Relaxed structures: TiMnCrO6

Shear strain was applied to TiMnCrO6 between [0001] and [1-100]. The strain is the decrease of the right angle between them, in hundredths of a radian. Only the atoms relaxed in the strained cells.

TiMnCrO6 (P312), +1.2% shear strain between [0001] and [1-100], spin-polarized, not the ground state, relaxed in r2SCAN (VASP) (doubtful: the cells may differ in a second way, such as a distortion that only some of them made, so their differences needn't come from the stated change):
9
Lattice="0.0249 4.1661 2.4053 -0.0249 -4.1661 2.4053 4.309 0.026 0" pbc="T T T"
O 1.011 -1.435 0.837
O 1.031 1.392 0.832
O 3.3 2.778 1.614
O 3.285 0.02 1.66
Cr -0.006 -1.375 2.377
Mn 4.317 1.414 2.406
O 1.046 0.021 3.189
O 3.269 1.416 3.982
Ti 2.161 0.05 4.751

TiMnCrO6 (P312), +2.4% shear strain between [0001] and [1-100], spin-polarized, not the ground state, relaxed in r2SCAN (VASP) (doubtful: the cells may differ in a second way, such as a distortion that only some of them made, so their differences needn't come from the stated change):
9
Lattice="0.0498 4.1661 2.4053 -0.0498 -4.1661 2.4053 4.309 0.0519 0" pbc="T T T"
O 0.999 -1.438 0.839
O 1.038 1.393 0.836
O 3.317 2.803 1.614
O 3.283 0.048 1.661
Cr -0.011 -1.374 2.372
Mn 4.324 1.439 2.407
O 1.046 0.018 3.189
O 3.276 1.44 3.984
Ti 2.169 0.071 4.746

TiMnCrO6 (P312), +2.4% shear strain between [0001] and [1-100], spin-polarized, not the ground state, relaxed in PBEsol (VASP):
9
Lattice="0.0497 4.1407 2.3906 -0.0497 -4.1407 2.3906 4.2998 0.0516 0" pbc="T T T"
O 1.045 1.407 0.823
O 3.236 -2.687 1.58
O 3.271 0.06 1.629
Cr -0.016 -1.379 2.378
Mn 0.016 1.38 2.396
O 1.032 0 3.16
O 1.061 2.732 3.199
O 3.254 -1.361 3.971
Ti 2.151 0.029 4.771

TiMnCrO6 (P312), +3.6% shear strain between [0001] and [1-100], spin-polarized, not the ground state, relaxed in r2SCAN (VASP) (doubtful: the cells may differ in a second way, such as a distortion that only some of them made, so their differences needn't come from the stated change):
9
Lattice="0.0747 4.1661 2.4053 -0.0747 -4.1661 2.4053 4.309 0.0779 0" pbc="T T T"
O 1.044 1.394 0.841
O 3.333 2.827 1.614
O 3.28 0.076 1.661
Cr -0.017 -1.373 2.368
Mn 4.332 1.463 2.409
O 1.045 0.015 3.189
O 1.063 2.724 3.245
O 3.283 1.464 3.987
Ti 2.177 0.093 4.741

TiMnCrO6 (P312), +3.6% shear strain between [0001] and [1-100], spin-polarized, not the ground state, relaxed in PBEsol (VASP):
9
Lattice="0.0745 4.1407 2.3906 -0.0745 -4.1407 2.3906 4.2998 0.0774 0" pbc="T T T"
O 1.051 1.407 0.829
O 3.217 -2.667 1.584
O 3.271 0.086 1.631
Cr -0.023 -1.376 2.37
Mn 0.025 1.38 2.398
O 1.032 -0.003 3.161
O 1.075 2.729 3.201
O 3.246 -1.337 3.972
Ti 2.156 0.052 4.761
